Relaxed structures from a DFT study of vanadium (V, which isn't a vacancy) on Si's site in SiC (F-43m)

They can include metastable forms and reference structures, such as a clean host or a free molecule. Learned potentials proposed many of the starting structures, and made any amorphous part.

A periodic cell (C36Si35V, charge +1), relaxed in r2SCAN:
72
Lattice="0 -4.3567 8.7134 8.7134 0 4.3567 -4.3567 8.7134 0" pbc="T T T"
C 1.111 1.11 1.109
C -1.089 3.27 1.09
Si 2.195 -0.017 2.192
Si -0.017 2.192 2.193
Si -2.178 4.356 2.185
Si 0.002 6.528 2.177
C 1.091 -1.089 3.272
C -1.094 1.091 3.271
C 3.269 1.089 3.269
C 1.089 3.268 3.27
C -1.089 5.445 3.268
C 3.267 5.439 3.265
C 1.087 7.622 3.266
Si 2.167 6.521 4.337
Si 0.002 0.004 4.358
Si 4.356 -0.001 4.358
Si 2.178 2.179 4.359
Si 6.52 2.194 4.377
Si -0.001 4.357 4.354
Si 4.355 4.355 4.36
Si -2.171 6.537 4.358
C 3.269 -1.089 5.446
C 1.088 1.09 5.445
C 5.44 1.09 5.447
C -1.09 3.265 5.442
C 3.267 3.268 5.445
C -3.267 5.447 5.442
C 1.092 5.448 5.446
C 5.447 5.441 5.448
C 3.254 7.607 5.463
Si 0.019 -2.161 6.52
Si 4.361 -2.174 6.532
Si 2.182 0.007 6.531
Si 6.522 0.018 6.547
Si 0.002 2.18 6.534
Si 4.351 2.183 6.538
Si -2.167 4.374 6.522
Si 2.18 4.356 6.534
Si 4.376 6.521 6.551
C 1.092 -1.084 7.622
C 5.443 -1.091 7.625
C -1.088 1.088 7.624
C 3.267 1.089 7.624
C -3.251 3.249 7.611
C 1.089 3.269 7.621
C 5.444 3.266 7.625
C -1.085 5.447 7.621
C 3.268 5.445 7.626
V 0.002 -4.352 8.714
Si 2.194 -2.163 8.694
Si 6.536 -2.178 8.714
Si 0.003 0.001 8.716
Si 4.353 0.001 8.711
Si -2.164 2.164 8.733
Si 2.175 2.176 8.707
Si 6.53 2.183 8.717
Si 0.003 4.355 8.71
Si 4.359 4.355 8.712
C 5.445 -3.268 9.801
C 3.273 -1.09 9.803
C 7.623 -1.085 9.801
C 1.091 1.087 9.802
C 5.445 1.089 9.805
C -1.085 3.266 9.802
C 3.266 3.265 9.798
Si 4.358 -2.179 10.893
Si 2.176 -0.005 10.888
Si 6.535 0.002 10.895
Si 4.337 2.164 10.879
Si 2.165 4.338 10.877
C 7.607 -3.249 11.963
C 5.444 -1.088 11.982

A periodic cell (C36Si35V, charge -1, atomic moments summing to 1.8 μB), relaxed in r2SCAN:
72
Lattice="0 -4.3567 8.7134 8.7134 0 4.3567 -4.3567 8.7134 0" pbc="T T T"
V -4.349 8.706 0.001
C -1.087 3.268 1.093
C 1.169 1.17 1.168
Si 2.192 0.017 2.189
Si 0.019 2.189 2.183
Si -2.177 4.356 2.178
Si 2.183 4.363 2.184
Si 0.001 6.537 2.18
C 1.096 -1.09 3.266
C -1.087 1.096 3.259
C 3.291 1.092 3.289
C 1.095 3.287 3.281
C -1.09 5.446 3.267
C 3.264 5.454 3.27
C 1.09 7.62 3.269
Si 0.002 0.009 4.341
Si 6.531 2.189 4.344
Si 4.373 0.003 4.366
Si -2.173 2.175 4.353
Si 2.186 2.186 4.357
Si 0.001 4.356 4.357
Si 4.351 4.374 4.359
Si -2.179 6.536 4.358
Si 2.168 6.53 4.375
C 3.27 -1.089 5.445
C 1.096 1.09 5.44
C -1.077 3.261 5.426
C -3.264 5.444 5.445
C 5.451 1.095 5.454
C 3.269 3.276 5.452
C 1.07 5.432 5.452
C 5.449 5.447 5.452
C 3.194 7.547 5.526
Si -0.012 -2.168 6.523
Si 4.351 -2.182 6.538
Si 2.179 -0.001 6.533
Si 6.532 -0.01 6.54
Si 0 2.172 6.529
Si 4.359 2.181 6.535
Si -2.175 4.338 6.524
Si 2.173 4.359 6.541
Si 4.345 6.525 6.551
C 1.099 -1.095 7.619
C 5.425 -1.091 7.629
C -1.068 1.064 7.622
C 3.264 1.093 7.621
C -3.192 3.188 7.55
C 1.082 3.262 7.624
C 5.447 3.267 7.627
C -1.101 5.443 7.617
C 3.266 5.424 7.648
Si 2.187 -2.171 8.728
Si 6.525 -2.178 8.711
Si 0.01 -0.016 8.712
Si 4.356 0.001 8.711
Si -2.166 2.163 8.699
Si 2.176 2.179 8.717
Si 4.357 4.348 8.729
Si -0.018 4.355 8.707
C 5.42 -3.268 9.785
C 3.277 -1.066 9.802
C 7.623 -1.072 9.776
C 1.088 1.086 9.803
C 5.446 1.079 9.781
C -1.093 3.26 9.804
C 3.264 3.258 9.809
Si 4.355 -2.168 10.891
Si 6.534 0.002 10.883
Si 4.37 2.168 10.883
Si 2.167 4.371 10.886
C 7.546 -3.186 11.902
C 5.43 -1.066 11.981

A periodic cell (C36Si35V, charge -3, atomic moments summing to 2.3 μB), relaxed in r2SCAN:
72
Lattice="0 -4.3567 8.7134 8.7134 0 4.3567 -4.3567 8.7134 0" pbc="T T T"
C -1.087 3.27 1.091
C 1.186 1.174 1.174
Si 2.195 0.014 2.185
Si 0.014 2.183 2.173
Si -2.171 4.355 2.175
Si 2.188 4.361 2.188
Si -0.005 6.539 2.18
C 1.094 -1.095 3.264
C -1.085 1.094 3.257
C 3.291 1.092 3.29
C 1.094 3.283 3.28
C -1.09 5.444 3.267
C 3.262 5.453 3.272
C 1.085 7.617 3.273
Si -0.004 0.006 4.339
Si 6.537 2.188 4.348
Si 4.365 0 4.367
Si -2.169 2.172 4.35
Si 2.191 2.189 4.357
Si -0.004 4.353 4.356
Si 4.345 4.375 4.36
Si -2.177 6.535 4.358
Si 2.179 6.535 4.378
C 3.268 -1.093 5.446
C 1.095 1.086 5.436
C -1.078 3.257 5.424
C -3.264 5.442 5.449
C 1.068 5.43 5.448
C 5.446 1.094 5.454
C 3.268 3.276 5.454
C 5.451 5.447 5.452
C 3.186 7.547 5.527
Si -0.02 -2.169 6.526
Si 4.35 -2.182 6.539
Si 2.183 -0.002 6.533
Si 6.539 -0.012 6.534
Si -0.002 2.173 6.527
Si 4.352 2.183 6.537
Si -2.168 4.336 6.531
Si 2.179 4.362 6.54
Si 4.334 6.53 6.54
C -3.178 3.178 7.544
C 1.099 -1.096 7.618
C 5.423 -1.089 7.631
C -1.064 1.065 7.62
C 3.262 1.091 7.623
C 1.084 3.262 7.622
C 5.447 3.268 7.628
C -1.097 5.444 7.62
C 3.267 5.428 7.65
Si 2.191 -2.172 8.73
Si 6.528 -2.176 8.711
Si 0.006 -0.013 8.712
Si 4.351 0.002 8.712
Si -2.163 2.168 8.696
Si 2.181 2.181 8.716
Si 4.35 4.349 8.728
Si -0.017 4.355 8.705
C 5.422 -3.269 9.786
C 3.28 -1.067 9.807
C 7.62 -1.072 9.777
C 1.091 1.086 9.805
C 5.443 1.08 9.78
C -1.088 3.259 9.801
C 3.264 3.257 9.809
Si 4.354 -2.166 10.896
Si 6.537 0.005 10.885
Si 4.366 2.174 10.896
Si 2.173 4.366 10.893
C 7.533 -3.178 11.897
C 5.431 -1.062 11.985
V 8.71 -4.35 13.063

A periodic cell (C36Si35V, charge -3, atomic moments summing to 1.8 μB), relaxed in r2SCAN:
72
Lattice="0 -4.3567 8.7134 8.7134 0 4.3567 -4.3567 8.7134 0" pbc="T T T"
C -1.089 3.265 1.091
C 1.187 1.166 1.167
Si 2.196 0.013 2.183
Si 0.022 2.183 2.176
Si -2.177 4.357 2.178
Si 2.185 4.365 2.183
Si 0.001 6.538 2.18
C 1.095 -1.091 3.265
C -1.085 1.094 3.257
C 3.288 1.092 3.291
C 1.098 3.283 3.277
C -1.089 5.445 3.266
C 3.262 5.457 3.272
C 1.082 7.621 3.27
Si 0.001 0.007 4.344
Si 6.526 2.186 4.345
Si 4.367 0.003 4.369
Si -2.17 2.175 4.352
Si 2.187 2.185 4.358
Si 0.002 4.355 4.353
Si 4.352 4.378 4.358
Si -2.179 6.534 4.357
Si 2.163 6.537 4.374
C 3.269 -1.093 5.447
C 1.095 1.087 5.439
C -1.074 3.26 5.424
C -3.266 5.443 5.447
C 1.072 5.429 5.448
C 5.445 1.096 5.454
C 3.268 3.278 5.452
C 5.45 5.449 5.452
C 3.176 7.551 5.523
Si -0.016 -2.178 6.531
Si 2.177 -0.004 6.534
Si 6.527 -0.007 6.537
Si 0.001 2.17 6.531
Si 4.356 2.181 6.537
Si -2.169 4.342 6.53
Si 2.173 4.359 6.541
Si -0.001 6.53 6.539
Si 4.343 6.532 6.542
C 1.097 -1.1 7.62
C 5.427 -1.089 7.635
C -1.066 1.065 7.624
C 3.262 1.091 7.621
C -3.173 3.189 7.551
C 1.085 3.26 7.623
C 5.447 3.267 7.628
C -1.092 5.443 7.615
C 3.267 5.429 7.645
Si 2.19 -2.179 8.726
Si 6.525 -2.178 8.713
Si 0.01 -0.014 8.712
Si 4.354 0.005 8.712
Si -2.163 2.171 8.699
Si 2.175 2.176 8.716
V -4.354 4.353 8.709
Si -0.013 4.358 8.702
Si 4.355 4.35 8.727
C 5.42 -3.267 9.782
C 3.278 -1.066 9.804
C 7.622 -1.075 9.782
C 1.088 1.084 9.805
C 5.448 1.081 9.782
C -1.083 3.259 9.801
C 3.261 3.259 9.811
Si 4.355 -2.169 10.893
Si 6.535 0.006 10.888
Si 4.372 2.172 10.89
Si 2.16 4.371 10.889
C 7.527 -3.19 11.904
C 5.432 -1.06 11.982

A periodic cell (C36Si35V, charge -2, atomic moments summing to 2 μB), relaxed in r2SCAN:
72
Lattice="0 -4.3567 8.7134 8.7134 0 4.3567 -4.3567 8.7134 0" pbc="T T T"
C -1.088 3.266 1.091
C 1.181 1.167 1.167
Si 2.195 0.014 2.184
Si 0.022 2.184 2.178
Si -2.176 4.357 2.177
Si 2.184 4.365 2.183
Si 0 6.537 2.18
C 1.095 -1.091 3.265
C -1.085 1.094 3.257
C 3.289 1.093 3.289
C 1.098 3.284 3.279
C -1.088 5.444 3.268
C 3.261 5.457 3.272
C 1.085 7.621 3.27
Si 0.002 0.008 4.342
Si 6.529 2.188 4.344
Si 4.369 0.004 4.368
Si -2.171 2.174 4.351
Si 2.187 2.186 4.359
Si 0.003 4.353 4.355
Si 4.351 4.378 4.359
Si -2.179 6.534 4.357
Si 2.165 6.533 4.377
C 3.27 -1.091 5.446
C 1.096 1.088 5.439
C -1.076 3.259 5.425
C -3.265 5.443 5.446
C 5.447 1.097 5.453
C 3.269 3.277 5.452
C 1.07 5.43 5.45
C 5.451 5.449 5.452
C 3.183 7.55 5.526
Si -0.014 -2.174 6.527
Si 2.179 -0.002 6.534
Si 6.528 -0.008 6.539
Si 0 2.17 6.529
Si 4.357 2.181 6.537
Si -2.171 4.34 6.528
Si 2.173 4.36 6.541
Si -0.003 6.53 6.539
Si 4.344 6.529 6.545
C 1.098 -1.098 7.618
C 5.426 -1.09 7.633
C -1.066 1.065 7.623
C 3.263 1.092 7.621
C -3.181 3.188 7.55
C 1.084 3.26 7.622
C 5.447 3.268 7.629
C -1.095 5.443 7.616
C 3.266 5.428 7.646
Si 2.188 -2.177 8.727
Si 6.525 -2.178 8.713
Si 0.011 -0.015 8.712
Si 4.355 0.003 8.713
Si -2.165 2.168 8.699
Si 2.176 2.177 8.717
Si -0.014 4.357 8.703
Si 4.354 4.35 8.728
C 5.419 -3.268 9.784
C 3.277 -1.067 9.804
C 7.623 -1.073 9.78
C 1.088 1.085 9.804
C 5.447 1.08 9.782
C -1.086 3.259 9.801
C 3.262 3.259 9.811
Si 4.356 -2.168 10.893
Si 6.535 0.005 10.886
Si 4.371 2.169 10.887
Si 2.162 4.372 10.887
C 7.535 -3.187 11.902
C 5.431 -1.061 11.983
V 4.357 4.351 13.067

A periodic cell (C36Si35V, atomic moments summing to 0.9 μB), relaxed in r2SCAN:
72
Lattice="0 -4.3567 8.7134 8.7134 0 4.3567 -4.3567 8.7134 0" pbc="T T T"
V -4.352 8.708 0.003
C -1.089 3.268 1.087
C 1.137 1.131 1.158
Si 2.201 -0.004 2.196
Si 0 2.196 2.192
Si -2.177 4.357 2.178
Si 2.177 4.358 2.181
Si 0.002 6.533 2.177
C 1.095 -1.09 3.271
C -1.089 1.096 3.268
C 3.283 1.09 3.283
C 1.094 3.278 3.281
C -1.089 5.446 3.265
C 3.265 5.444 3.272
C 1.09 7.619 3.27
Si 0.003 0.007 4.351
Si 4.366 0.001 4.364
Si -2.179 2.18 4.356
Si 2.185 2.182 4.361
Si 6.535 2.181 4.354
Si 0.004 4.362 4.356
Si 4.357 4.359 4.358
Si -2.173 6.537 4.357
Si 2.178 6.534 4.362
C 3.271 -1.089 5.447
C 1.093 1.09 5.443
C 5.448 1.095 5.449
C -1.078 3.265 5.429
C 3.269 3.273 5.45
C -3.265 5.447 5.44
C 5.447 5.446 5.446
C 1.088 5.447 5.451
C 3.226 7.588 5.516
Si 0.004 -2.163 6.518
Si 4.356 -2.176 6.538
Si 2.181 0.001 6.533
Si 0.001 2.176 6.53
Si 4.356 2.182 6.537
Si -2.163 4.36 6.516
Si 2.179 4.358 6.54
Si 6.52 0.008 6.553
Si 4.364 6.52 6.554
C 1.092 -1.09 7.622
C 5.432 -1.09 7.633
C -1.086 1.084 7.621
C 3.265 1.09 7.622
C -3.225 3.227 7.558
C 1.084 3.265 7.621
C 5.446 3.268 7.624
C -1.094 5.447 7.62
C 3.266 5.435 7.64
Si 2.18 -2.176 8.714
Si 6.53 -2.177 8.714
Si 0.002 -0.003 8.711
Si 4.347 -0.003 8.714
Si -2.176 2.174 8.711
Si 2.173 2.175 8.709
Si -0.008 4.355 8.706
Si 4.357 4.351 8.719
C 5.43 -3.268 9.789
C 3.267 -1.085 9.806
C 7.623 -1.077 9.788
C 1.088 1.086 9.802
C 5.443 1.082 9.791
C -1.089 3.262 9.799
C 3.261 3.259 9.8
Si 4.357 -2.177 10.892
Si 6.534 0.002 10.887
Si 4.349 2.161 10.877
Si 2.159 4.351 10.875
C 7.583 -3.23 11.913
C 5.444 -1.084 11.98

A periodic cell (C72Si71V, charge +1), relaxed in r2SCAN:
144
Lattice="-8.7134 -6.535 6.535 -8.7134 -6.535 -6.535 8.7134 -6.535 6.535" pbc="T T T"
Si -6.518 -6.555 -4.34
C -7.622 -7.627 -3.262
C -5.444 -5.448 -3.266
Si -10.889 -8.71 -2.178
Si -6.53 -8.72 -2.17
Si -8.713 -6.535 -2.172
Si -4.354 -6.542 -2.176
C -11.978 -9.8 -1.093
C -7.623 -9.804 -1.087
C -3.269 -9.802 -1.087
C -9.802 -7.624 -1.089
C -5.445 -7.626 -1.087
C -3.268 -5.449 -1.091
Si -10.891 -10.893 -0.003
Si -6.535 -10.893 0.003
Si -2.195 -10.875 0.02
Si -8.713 -8.715 0
Si -4.359 -8.711 0.007
Si 0 -8.707 0
Si -6.535 -6.535 0
Si -2.178 -6.535 0
Si -4.359 -4.36 -0.007
Si 0 -4.363 0
Si -2.195 -2.195 -0.02
V 0.001 -0.001 0
C -11.98 -11.982 1.088
C -7.625 -11.981 1.089
C -3.274 -11.977 1.093
C 1.112 -11.959 1.111
C -9.803 -9.804 1.087
C -5.449 -9.8 1.092
C -1.092 -9.796 1.092
C -7.625 -7.624 1.089
C -3.268 -7.622 1.091
C 1.088 -7.624 1.088
C -5.445 -5.444 1.086
C -1.089 -5.446 1.088
C -3.269 -3.269 1.087
C 1.092 -3.273 1.092
C -1.113 -1.111 1.111
Si -10.891 -13.073 2.177
Si -6.535 -13.068 2.177
Si -2.195 -13.05 2.196
Si -13.069 -10.896 2.174
Si -8.717 -10.896 2.174
Si -4.365 -10.884 2.185
Si -0.018 -10.874 2.195
Si -10.897 -8.72 2.169
Si -6.538 -8.71 2.177
Si -2.184 -8.704 2.185
Si 2.176 -8.712 2.175
Si -8.713 -6.535 2.172
Si -4.354 -6.528 2.175
Si 0 -6.535 2.179
Si -2.176 -4.358 2.175
Si 2.184 -4.366 2.185
Si 0.018 -2.195 2.195
C -11.978 -14.163 3.27
C -7.623 -14.157 3.265
C -3.269 -14.157 3.269
C -9.803 -11.983 3.266
C -5.449 -11.978 3.27
C -1.091 -11.978 3.273
C -11.983 -9.806 3.264
C -7.625 -9.804 3.266
C -3.27 -9.799 3.271
C 1.088 -9.801 3.269
C -9.805 -7.627 3.261
C -5.443 -7.622 3.266
C -1.09 -7.622 3.269
C 3.265 -7.627 3.265
C -3.264 -5.443 3.265
C 1.09 -5.448 3.269
C -1.088 -3.269 3.269
C 3.27 -3.271 3.271
Si -6.53 -15.24 4.35
Si -10.897 -10.901 4.35
Si -8.731 -8.731 4.339
Si 4.348 -8.721 4.349
Si -6.517 -6.515 4.339
Si -4.348 -4.349 4.349
Si -10.889 -15.248 4.359
Si -8.713 -13.07 4.355
Si -4.359 -13.063 4.36
Si -6.537 -10.893 4.359
Si -2.183 -10.885 4.366
Si 2.176 -10.895 4.357
Si -4.356 -8.71 4.361
Si -0.004 -8.709 4.36
Si -2.178 -6.532 4.358
Si 2.178 -6.538 4.357
Si 0.004 -4.361 4.361
Si 4.356 -4.361 4.361
C -7.622 -16.332 5.443
C -9.802 -14.159 5.446
C -5.446 -14.157 5.444
C -7.625 -11.981 5.446
C -3.268 -11.979 5.448
C 1.089 -11.982 5.446
C -9.805 -9.808 5.443
C -5.444 -9.804 5.448
C -1.09 -9.801 5.448
C 3.265 -9.805 5.442
C -7.6 -7.646 5.423
C -3.267 -7.623 5.447
C 1.089 -7.624 5.445
C 5.439 -7.628 5.442
C -5.439 -5.442 5.442
C -1.088 -5.446 5.446
C 3.267 -5.447 5.447
Si -6.518 -17.41 6.515
Si -4.354 -15.245 6.528
Si -6.535 -13.07 6.535
Si -2.178 -13.07 6.535
Si -4.354 -10.895 6.542
Si 0 -10.89 6.535
Si -2.178 -8.712 6.538
Si 2.178 -8.712 6.532
Si -4.351 -6.535 6.535
Si 0 -6.535 6.535
Si 4.351 -6.535 6.535
Si -6.518 -8.73 6.555
C -5.444 -16.336 7.622
C -3.268 -14.161 7.621
C -5.445 -11.983 7.626
C -1.088 -11.981 7.624
C -3.264 -9.805 7.628
C 1.09 -9.801 7.621
C -5.439 -7.627 7.628
C -1.088 -7.624 7.624
C 3.267 -7.623 7.623
Si -4.359 -13.077 8.71
Si -2.176 -10.895 8.712
Si 2.183 -10.885 8.704
Si -4.348 -8.721 8.721
Si 0.004 -8.71 8.709
Si 4.356 -8.709 8.709
C -3.269 -11.983 9.801
C 1.092 -11.978 9.796
C -1.088 -9.801 9.801
C 3.27 -9.799 9.799
Si -2.195 -13.09 10.875
Si 0.019 -10.875 10.874
C -1.112 -11.96 11.959

A periodic cell (C72Si71V, atomic moments summing to 0.9 μB), relaxed in r2SCAN:
144
Lattice="-8.7134 -6.535 6.535 -8.7134 -6.535 -6.535 8.7134 -6.535 6.535" pbc="T T T"
C -9.866 -7.662 -5.406
Si -6.517 -6.538 -4.344
C -7.623 -7.623 -3.267
C -5.432 -5.446 -3.256
Si -8.713 -10.892 -2.176
Si -10.892 -8.713 -2.176
Si -6.536 -8.714 -2.179
Si -8.713 -6.535 -2.178
Si -4.35 -6.535 -2.174
C -11.979 -9.802 -1.089
C -7.623 -9.802 -1.089
C -3.28 -9.792 -1.091
C -9.8 -7.625 -1.089
C -5.45 -7.62 -1.091
C -3.265 -5.446 -1.086
Si -10.89 -10.892 0.001
Si -6.536 -10.892 0
Si -2.196 -10.879 0.003
Si -8.713 -8.715 0.001
Si -4.364 -8.708 -0.001
Si 0.001 -8.715 0
Si -6.539 -6.536 0
Si -2.176 -6.536 -0.001
Si -4.364 -4.363 0.001
Si 0.001 -4.357 0
Si -2.197 -2.192 -0.003
V 0 -0.002 -0.001
C -11.979 -11.982 1.089
C -7.625 -11.982 1.089
C -3.275 -11.978 1.093
C 1.152 -11.944 1.129
C -9.803 -9.803 1.09
C -5.447 -9.802 1.089
C -1.09 -9.803 1.087
C -7.626 -7.625 1.09
C -3.265 -7.625 1.085
C 1.087 -7.624 1.088
C -5.45 -5.451 1.09
C -1.088 -5.446 1.088
C -3.281 -3.28 1.091
C 1.089 -3.267 1.088
Si -10.889 -13.071 2.177
Si -6.536 -13.071 2.177
Si -2.196 -13.068 2.192
Si -13.065 -10.892 2.179
Si -8.713 -10.894 2.177
Si -4.362 -10.891 2.18
Si 0 -10.89 2.179
Si -10.891 -8.715 2.179
Si -6.535 -8.714 2.177
Si -2.178 -8.712 2.178
Si 2.178 -8.713 2.177
Si -8.714 -6.536 2.178
Si -4.35 -6.536 2.173
Si 0 -6.535 2.179
Si -2.178 -4.358 2.178
Si 2.178 -4.358 2.179
Si 0 -2.18 2.181
C -11.977 -14.159 3.269
C -7.624 -14.16 3.267
C -3.28 -14.16 3.279
C -9.802 -11.983 3.267
C -5.448 -11.983 3.269
C -1.089 -11.982 3.268
C -11.98 -9.803 3.27
C -7.624 -9.806 3.265
C -3.266 -9.804 3.265
C 1.089 -9.8 3.27
C -9.803 -7.624 3.268
C -5.433 -7.625 3.255
C -1.09 -7.623 3.268
C 3.264 -7.624 3.266
C -3.265 -5.447 3.266
C 1.088 -5.446 3.268
C -1.089 -3.27 3.271
C 3.267 -3.267 3.266
Si -6.517 -6.533 4.343
Si -10.891 -15.249 4.357
Si -6.535 -15.248 4.356
Si -8.712 -13.072 4.356
Si -4.363 -13.071 4.362
Si -10.89 -10.894 4.356
Si -6.535 -10.894 4.358
Si -2.177 -10.893 4.356
Si 2.179 -10.892 4.357
Si -8.713 -8.716 4.355
Si -4.353 -8.715 4.355
Si -0.001 -8.712 4.357
Si 4.351 -8.715 4.354
Si -2.177 -6.535 4.358
Si 2.177 -6.534 4.358
Si -4.351 -4.355 4.355
Si 4.353 -4.357 4.355
C -7.624 -16.339 5.447
C -9.801 -14.16 5.446
C -5.448 -14.161 5.45
C -7.625 -11.982 5.447
C -3.263 -11.986 5.445
C 1.088 -11.98 5.445
C -9.803 -9.803 5.447
C -5.432 -9.815 5.444
C -1.09 -9.803 5.445
C 3.266 -9.804 5.446
C -7.56 -7.663 5.405
C -3.267 -7.625 5.446
C 1.088 -7.625 5.446
C 5.438 -7.628 5.443
C -5.438 -5.444 5.442
C -1.088 -5.446 5.447
C 3.267 -5.446 5.447
Si -6.517 -17.414 6.532
Si -4.349 -15.243 6.536
Si -6.537 -13.071 6.535
Si -2.175 -13.071 6.535
Si -4.349 -10.899 6.535
Si 0 -10.891 6.534
Si -6.516 -8.728 6.538
Si -2.177 -8.714 6.534
Si 2.177 -8.714 6.535
Si -4.354 -6.535 6.535
Si 0 -6.535 6.535
Si 4.355 -6.535 6.535
C -5.433 -16.327 7.626
C -3.264 -14.156 7.626
C -5.449 -11.981 7.621
C -1.087 -11.981 7.625
C -3.266 -9.804 7.623
C 1.09 -9.804 7.623
C -5.437 -7.628 7.627
C -1.088 -7.625 7.623
C 3.268 -7.625 7.623
Si -4.363 -13.071 8.709
Si -2.179 -10.894 8.712
Si 2.177 -10.892 8.714
Si -4.351 -8.716 8.715
Si 0.001 -8.713 8.712
Si 4.353 -8.714 8.715
C -3.28 -11.981 9.791
C 1.089 -11.983 9.802
C -1.088 -9.801 9.799
C 3.267 -9.805 9.804
Si -2.196 -13.073 10.878
Si 0 -10.892 10.89
C -1.152 -11.944 11.941

A periodic cell (C72Si71V, charge -1, atomic moments summing to 1.8 μB), relaxed in r2SCAN:
144
Lattice="-8.7134 -6.535 6.535 -8.7134 -6.535 -6.535 8.7134 -6.535 6.535" pbc="T T T"
Si -6.528 -6.522 -4.349
C -7.622 -7.627 -3.265
C -5.43 -5.444 -3.25
Si -10.893 -8.716 -2.178
Si -6.536 -8.713 -2.179
Si -8.714 -6.535 -2.186
Si -4.354 -6.535 -2.171
C -11.983 -9.803 -1.089
C -7.623 -9.807 -1.086
C -3.283 -9.787 -1.09
C -9.8 -7.626 -1.091
C -5.451 -7.622 -1.085
C -3.263 -5.45 -1.086
Si -10.896 -10.894 -0.001
Si -6.531 -10.894 0
Si -2.183 -10.885 -0.011
Si -8.713 -8.715 -0.001
Si -4.359 -8.709 0
Si -6.541 -6.536 0.001
Si -2.173 -6.536 0.001
Si -4.359 -4.364 0.002
Si 0 -4.35 0
Si -2.184 -2.185 0.014
V 0 -0.001 0.001
C -9.802 -14.155 1.086
C -11.984 -11.982 1.088
C -7.625 -11.984 1.085
C -3.268 -11.978 1.093
C -9.805 -9.805 1.085
C -5.445 -9.804 1.088
C -1.089 -9.8 1.092
C -7.628 -7.626 1.09
C -3.263 -7.622 1.087
C 1.088 -7.625 1.09
C -5.45 -5.45 1.086
C -1.086 -5.446 1.091
C -3.283 -3.285 1.092
C 1.091 -3.27 1.092
C 1.166 -11.904 1.167
C -1.164 -1.168 1.167
Si -10.897 -13.07 2.177
Si -6.532 -13.07 2.176
Si -2.183 -13.083 2.184
Si -13.07 -10.89 2.181
Si -8.714 -10.897 2.172
Si -4.354 -10.892 2.178
Si 0.015 -10.885 2.185
Si -10.89 -8.712 2.178
Si -6.534 -8.716 2.177
Si -2.176 -8.714 2.178
Si 2.18 -8.712 2.181
Si -8.714 -6.536 2.186
Si -4.354 -6.537 2.174
Si 0.001 -6.536 2.179
Si -2.179 -4.36 2.181
Si 2.178 -4.357 2.177
Si -0.012 -2.187 2.187
C -7.625 -9.82 3.25
C -9.802 -16.319 3.251
C -11.982 -14.158 3.268
C -7.623 -14.155 3.264
C -3.282 -14.16 3.283
C -9.805 -11.984 3.264
C -5.445 -11.982 3.267
C -1.09 -11.978 3.268
C -11.977 -9.802 3.268
C -3.264 -9.803 3.268
C 1.09 -9.786 3.285
C -9.804 -7.628 3.266
C -5.43 -7.627 3.251
C -1.089 -7.622 3.272
C 3.27 -7.624 3.268
C 1.092 -5.451 3.271
C -3.268 -5.448 3.268
C -1.089 -3.286 3.285
C 3.265 -3.268 3.268
Si -6.53 -6.55 4.35
Si -10.894 -15.247 4.355
Si -6.537 -15.248 4.357
Si -8.714 -13.069 4.355
Si -4.359 -13.07 4.361
Si -10.89 -10.891 4.359
Si -6.534 -10.893 4.354
Si -2.175 -10.893 4.356
Si 2.179 -10.89 4.36
Si -8.7 -8.72 4.35
Si -4.355 -8.715 4.355
Si 0.001 -8.709 4.363
Si 4.359 -8.714 4.358
Si -2.181 -6.536 4.359
Si 2.183 -6.537 4.359
Si -4.36 -4.359 4.357
Si 0.001 -4.364 4.362
Si 4.357 -4.355 4.355
C -7.621 -16.336 5.443
C -9.8 -14.16 5.445
C -5.45 -14.155 5.448
C -7.627 -11.98 5.444
C -3.263 -11.984 5.449
C 1.086 -11.981 5.446
C -9.804 -9.804 5.444
C -5.429 -9.82 5.443
C 3.269 -9.803 5.448
C -7.547 -7.703 5.37
C -3.27 -7.623 5.448
C 5.445 -7.628 5.444
C -5.447 -5.444 5.443
C -1.088 -5.45 5.45
C 3.271 -5.448 5.447
C -1.09 -9.8 5.45
C 1.09 -7.621 5.45
Si -6.529 -17.421 6.548
Si -8.712 -15.256 6.534
Si -4.355 -15.243 6.535
Si -6.54 -13.069 6.535
Si -2.172 -13.07 6.534
Si -4.353 -10.897 6.534
Si 0.001 -10.891 6.536
Si -6.528 -8.722 6.522
Si -2.182 -8.711 6.536
Si 2.183 -8.712 6.535
Si -4.368 -6.535 6.535
Si 0 -6.536 6.535
Si 4.368 -6.535 6.536
C -5.43 -16.321 7.626
C -3.263 -14.156 7.619
C -5.449 -11.985 7.62
C -1.087 -11.98 7.625
C -3.268 -9.802 7.623
C 1.091 -9.799 7.622
C -5.445 -7.628 7.627
C 3.271 -7.623 7.624
Si -4.359 -13.07 8.708
Si -2.179 -10.889 8.712
Si 2.177 -10.894 8.714
Si -4.359 -8.713 8.714
Si 0 -8.708 8.708
Si 4.356 -8.716 8.716
C -3.282 -11.98 9.786
C 1.091 -11.98 9.801
C 3.265 -9.803 9.803
Si -2.184 -13.058 10.886
Si -0.012 -10.884 10.884
C -1.165 -11.902 11.903
